Relaxed structures: SrIn2SnO6

In SrIn2SnO6, one Sr atom in 4 was replaced by Ca, Rb or Ba. All runs used one cell of 40 atoms, in which the atoms and the lattice relaxed.

SrIn2SnO6 (R3), relaxed in PBEsol:
{"group": "R3", "cell": {"a": 5.618, "c": 14.882}, "sites": [["In", "3a", 0, 0, 0.2698], ["In", "3a", 0, 0, 0.7785], ["O", "9b", 0.0157, 0.3426, 0.5386], ["O", "9b", 0.0359, 0.6147, 0.0473], ["Sn", "3a", 0, 0, 0.477], ["Sr", "3a", 0, 0, 0.0005]]}

Ca substituting for Sr in SrIn2SnO6 (R3), 1 in 4, relaxed in r2SCAN:
{"group": "R3", "cell": {"a": 11.199, "c": 14.859}, "sites": [["Ca", "3a", 0, 0, 0.9936], ["In", "3a", 0, 0, 0.2694], ["In", "3a", 0, 0, 0.7782], ["In", "9b", 0.0025, 0.5012, 0.778], ["In", "9b", 0.1676, 0.8317, 0.6038], ["O", "9b", 0.0034, 0.3404, 0.8705], ["O", "9b", 0.0044, 0.8289, 0.2065], ["O", "9b", 0.0057, 0.8443, 0.8735], ["O", "9b", 0.043, 0.6851, 0.715], ["O", "9b", 0.0446, 0.1866, 0.7145], ["O", "9b", 0.1502, 0.0294, 0.3804], ["O", "9b", 0.1511, 0.4661, 0.7141], ["O", "9b", 0.1683, 0.672, 0.2046], ["Sn", "3a", 0, 0, 0.4769], ["Sn", "9b", 0.1668, 0.8321, 0.8104], ["Sr", "9b", 0.0014, 0.5007, 0.0007]]}

Ca substituting for Sr in SrIn2SnO6 (R3), 1 in 4, relaxed in PBEsol:
{"group": "R3", "cell": {"a": 11.197, "c": 14.842}, "sites": [["Ca", "3a", 0, 0, 0.9931], ["In", "3a", 0, 0, 0.269], ["In", "3a", 0, 0, 0.7779], ["In", "9b", 0.0025, 0.5011, 0.7773], ["In", "9b", 0.1676, 0.8317, 0.6034], ["O", "9b", 0.0036, 0.3415, 0.8711], ["O", "9b", 0.0053, 0.8288, 0.207], ["O", "9b", 0.0061, 0.8455, 0.8743], ["O", "9b", 0.0417, 0.6854, 0.7149], ["O", "9b", 0.0434, 0.1867, 0.7145], ["O", "9b", 0.1499, 0.0276, 0.3803], ["O", "9b", 0.1524, 0.4671, 0.714], ["O", "9b", 0.1686, 0.6733, 0.2052], ["Sn", "3a", 0, 0, 0.4772], ["Sn", "9b", 0.1668, 0.8322, 0.8107], ["Sr", "9b", 0.0012, 0.5005, 0.9995]]}

Rb substituting for Sr in SrIn2SnO6 (R3), 1 in 4, spin-polarized, relaxed in r2SCAN:
{"group": "R3", "cell": {"a": 11.247, "c": 14.999}, "sites": [["In", "3a", 0, 0, 0.2711], ["In", "3a", 0, 0, 0.7872], ["In", "9b", 0.1662, 0.8319, 0.6026], ["In", "9b", 0.167, 0.8319, 0.1131], ["O", "9b", 0.0001, 0.8339, 0.8671], ["O", "9b", 0.003, 0.34, 0.8714], ["O", "9b", 0.0036, 0.8316, 0.2031], ["O", "9b", 0.0464, 0.18, 0.7141], ["O", "9b", 0.0473, 0.6839, 0.7132], ["O", "9b", 0.119, 0.4336, 0.7119], ["O", "9b", 0.148, 0.0263, 0.381], ["O", "9b", 0.1699, 0.6735, 0.2044], ["Rb", "3a", 0, 0, 0.0174], ["Sn", "3a", 0, 0, 0.4765], ["Sn", "9b", 0.0006, 0.5008, 0.4766], ["Sr", "9b", 0.1667, 0.3359, 0.3357]]}

Rb substituting for Sr in SrIn2SnO6 (R3), 1 in 4, spin-polarized, relaxed in PBEsol:
{"group": "R3", "cell": {"a": 11.246, "c": 14.973}, "sites": [["In", "3a", 0, 0, 0.2707], ["In", "3a", 0, 0, 0.7865], ["In", "9b", 0.1662, 0.832, 0.6022], ["In", "9b", 0.1669, 0.8318, 0.1125], ["O", "9b", 0.0005, 0.8352, 0.8679], ["O", "9b", 0.0033, 0.3414, 0.8721], ["O", "9b", 0.0045, 0.8313, 0.2037], ["O", "9b", 0.0452, 0.1803, 0.714], ["O", "9b", 0.0457, 0.6841, 0.713], ["O", "9b", 0.1205, 0.4352, 0.7117], ["O", "9b", 0.1476, 0.0243, 0.381], ["O", "9b", 0.1703, 0.6749, 0.2051], ["Rb", "3a", 0, 0, 0.0164], ["Sn", "3a", 0, 0, 0.4768], ["Sn", "9b", 0.0006, 0.5008, 0.4768], ["Sr", "9b", 0.1668, 0.3363, 0.3345]]}

Ba substituting for Sr in SrIn2SnO6 (R3), 1 in 4, relaxed in r2SCAN:
{"group": "R3", "cell": {"a": 11.276, "c": 14.942}, "sites": [["Ba", "3a", 0, 0, 0.0146], ["In", "3a", 0, 0, 0.2713], ["In", "3a", 0, 0, 0.7815], ["In", "9b", 0.002, 0.501, 0.2698], ["In", "9b", 0.1677, 0.8318, 0.1131], ["O", "9b", 0.0004, 0.8357, 0.8693], ["O", "9b", 0.0022, 0.3395, 0.8714], ["O", "9b", 0.0026, 0.8323, 0.2019], ["O", "9b", 0.0469, 0.1816, 0.7137], ["O", "9b", 0.0473, 0.6838, 0.7133], ["O", "9b", 0.1258, 0.4423, 0.7131], ["O", "9b", 0.1476, 0.0254, 0.381], ["O", "9b", 0.1704, 0.1626, 0.5378], ["Sn", "3a", 0, 0, 0.4765], ["Sn", "9b", 0.0017, 0.5003, 0.4762], ["Sr", "9b", 0.167, 0.3359, 0.3362]]}

Ba substituting for Sr in SrIn2SnO6 (R3), 1 in 4, relaxed in PBEsol:
{"group": "R3", "cell": {"a": 11.273, "c": 14.918}, "sites": [["Ba", "3a", 0, 0, 0.0135], ["In", "3a", 0, 0, 0.271], ["In", "3a", 0, 0, 0.7811], ["In", "9b", 0.0019, 0.501, 0.2694], ["In", "9b", 0.1676, 0.8317, 0.1124], ["O", "9b", 0.0011, 0.8374, 0.8704], ["O", "9b", 0.0025, 0.341, 0.8721], ["O", "9b", 0.0036, 0.8322, 0.2024], ["O", "9b", 0.0453, 0.1818, 0.7137], ["O", "9b", 0.0458, 0.6842, 0.7132], ["O", "9b", 0.1273, 0.4437, 0.7128], ["O", "9b", 0.1474, 0.0238, 0.381], ["O", "9b", 0.171, 0.6756, 0.2052], ["Sn", "3a", 0, 0, 0.4768], ["Sn", "9b", 0.0017, 0.5002, 0.4764], ["Sr", "9b", 0.1669, 0.3358, 0.3348]]}
